Relaxed structures: HfTiN2

In HfTiN2, one Hf atom in 8 was replaced by V, Zr or Nb. All runs used one cell of 32 atoms, in which the atoms and the lattice relaxed.

V substituting for Hf in HfTiN2 (P4/mmm), 1 in 8, relaxed in PBEsol (VASP):
{"group": "I4/mmm", "cell": {"a": 8.701, "c": 8.678}, "sites": [["Hf", "2b", 0, 0, 0.5], ["Hf", "4c", 0, 0.5, 0], ["Hf", "8h", 0.2473, 0.2473, 0], ["N", "4d", 0, 0.5, 0.25], ["N", "4e", 0, 0, 0.2457], ["N", "8f", 0.25, 0.25, 0.25], ["N", "8i", 0, 0.247, 0], ["N", "8j", 0, 0.2499, 0.5], ["Ti", "16n", 0, 0.2453, 0.2476], ["V", "2a", 0, 0, 0]]}

Zr substituting for Hf in HfTiN2 (P4/mmm), 1 in 8, relaxed in PBEsol (VASP):
{"group": "I4/mmm", "cell": {"a": 8.759, "c": 8.741}, "sites": [["Hf", "2b", 0, 0, 0.5], ["Hf", "4c", 0, 0.5, 0], ["Hf", "8h", 0.2498, 0.2498, 0], ["N", "4d", 0, 0.5, 0.25], ["N", "4e", 0, 0, 0.2525], ["N", "8f", 0.25, 0.25, 0.25], ["N", "8i", 0, 0.2527, 0], ["N", "8j", 0, 0.25, 0.5], ["Ti", "16n", 0, 0.2493, 0.2492], ["Zr", "2a", 0, 0, 0]]}

Nb substituting for Hf in HfTiN2 (P4/mmm), 1 in 8, relaxed in PBEsol (VASP):
{"group": "I4/mmm", "cell": {"a": 8.735, "c": 8.714}, "sites": [["Hf", "2b", 0, 0, 0.5], ["Hf", "4c", 0, 0.5, 0], ["Hf", "8h", 0.2481, 0.2481, 0], ["N", "4d", 0, 0.5, 0.25], ["N", "4e", 0, 0, 0.2506], ["N", "8f", 0.25, 0.25, 0.25], ["N", "8i", 0, 0.2519, 0], ["N", "8j", 0, 0.2498, 0.5], ["Nb", "2a", 0, 0, 0], ["Ti", "16n", 0, 0.2475, 0.2482]]}
